Relaxed structures: SnSe

The crystal structure of SnSe was changed from I4/mmm to wurtzite, NiAs type, zinc blende or rocksalt. The composition was held, and the atoms and the lattice relaxed within each structure's symmetry.

SnSe (I4/mmm), unstable to distortion according to a learned potential, relaxed in PBEsol (VASP):
{"group": "I4/mmm", "cell": {"a": 4.204, "c": 12.566}, "sites": [["Se", "4e", 0, 0, 0.3551], ["Sn", "4e", 0, 0, 0.1382]]}

SnSe (I4/mmm), unstable to distortion according to a learned potential, relaxed in r2SCAN (GPAW):
{"group": "I4/mmm", "cell": {"a": 4.262, "c": 12.986}, "sites": [["Se", "4e", 0, 0, 0.3489], ["Sn", "4e", 0, 0, 0.1408]]}

SnSe (I4/mmm), unstable to distortion according to a learned potential, relaxed in TM (VASP):
{"group": "I4/mmm", "cell": {"a": 4.203, "c": 12.579}, "sites": [["Se", "4e", 0, 0, 0.3531], ["Sn", "4e", 0, 0, 0.1365]]}

SnSe (P63mc), unstable to distortion according to a learned potential, relaxed in PBEsol (VASP):
{"group": "P6_3mc", "cell": {"a": 5.018, "c": 6.033}, "sites": [["Se", "2b", "1/3", "2/3", 0.4276], ["Sn", "2b", "1/3", "2/3", 0.9484]]}

SnSe (P63mc), unstable to distortion according to a learned potential, relaxed in LDA (GPAW):
{"group": "P6_3mc", "cell": {"a": 4.96, "c": 5.963}, "sites": [["Se", "2b", "1/3", "2/3", 0.4301], ["Sn", "2b", "1/3", "2/3", 0.9459]]}

SnSe (P63mc), unstable to distortion according to a learned potential, relaxed in r2SCAN (GPAW):
{"group": "P6_3mc", "cell": {"a": 5.069, "c": 6.161}, "sites": [["Se", "2b", "1/3", "2/3", 0.4153], ["Sn", "2b", "1/3", "2/3", 0.9607]]}

SnSe (P63mc), unstable to distortion according to a learned potential, relaxed in TM (VASP):
{"group": "P6_3mc", "cell": {"a": 5.028, "c": 6.059}, "sites": [["Se", "2b", "1/3", "2/3", 0.4235], ["Sn", "2b", "1/3", "2/3", 0.9525]]}

SnSe (P63/mmc), unstable to distortion according to a learned potential, relaxed in PBEsol (VASP):
{"group": "P6_3/mmc", "cell": {"a": 4.041, "c": 7.502}, "sites": [["Se", "2c", "1/3", "2/3", 0.25], ["Sn", "2a", 0, 0, 0]]}

SnSe (P63/mmc), unstable to distortion according to a learned potential, relaxed in LDA (GPAW):
{"group": "P6_3/mmc", "cell": {"a": 3.981, "c": 7.466}, "sites": [["Se", "2c", "1/3", "2/3", 0.25], ["Sn", "2a", 0, 0, 0]]}

SnSe (P63/mmc), unstable to distortion according to a learned potential, relaxed in TM (VASP):
{"group": "P6_3/mmc", "cell": {"a": 3.965, "c": 7.673}, "sites": [["Se", "2c", "1/3", "2/3", 0.25], ["Sn", "2a", 0, 0, 0]]}

SnSe (F-43m), unstable to distortion according to a learned potential, relaxed in PBEsol (VASP):
{"group": "F-43m", "cell": {"a": 6.659}, "sites": [["Se", "4d", 0.25, 0.25, 0.75], ["Sn", "4a", 0, 0, 0]]}

SnSe (F-43m), unstable to distortion according to a learned potential, relaxed in LDA (GPAW):
{"group": "F-43m", "cell": {"a": 6.574}, "sites": [["Se", "4d", 0.25, 0.25, 0.75], ["Sn", "4a", 0, 0, 0]]}

SnSe (F-43m), unstable to distortion according to a learned potential, relaxed in r2SCAN (GPAW):
{"group": "F-43m", "cell": {"a": 6.719}, "sites": [["Se", "4d", 0.25, 0.25, 0.75], ["Sn", "4a", 0, 0, 0]]}

SnSe (F-43m), unstable to distortion according to a learned potential, relaxed in TM (VASP):
{"group": "F-43m", "cell": {"a": 6.668}, "sites": [["Se", "4d", 0.25, 0.25, 0.75], ["Sn", "4a", 0, 0, 0]]}

SnSe (Fm-3m), relaxed in TM (VASP):
{"group": "Fm-3m", "cell": {"a": 5.957}, "sites": [["Se", "4b", 0, 0, 0.5], ["Sn", "4a", 0, 0, 0]]}
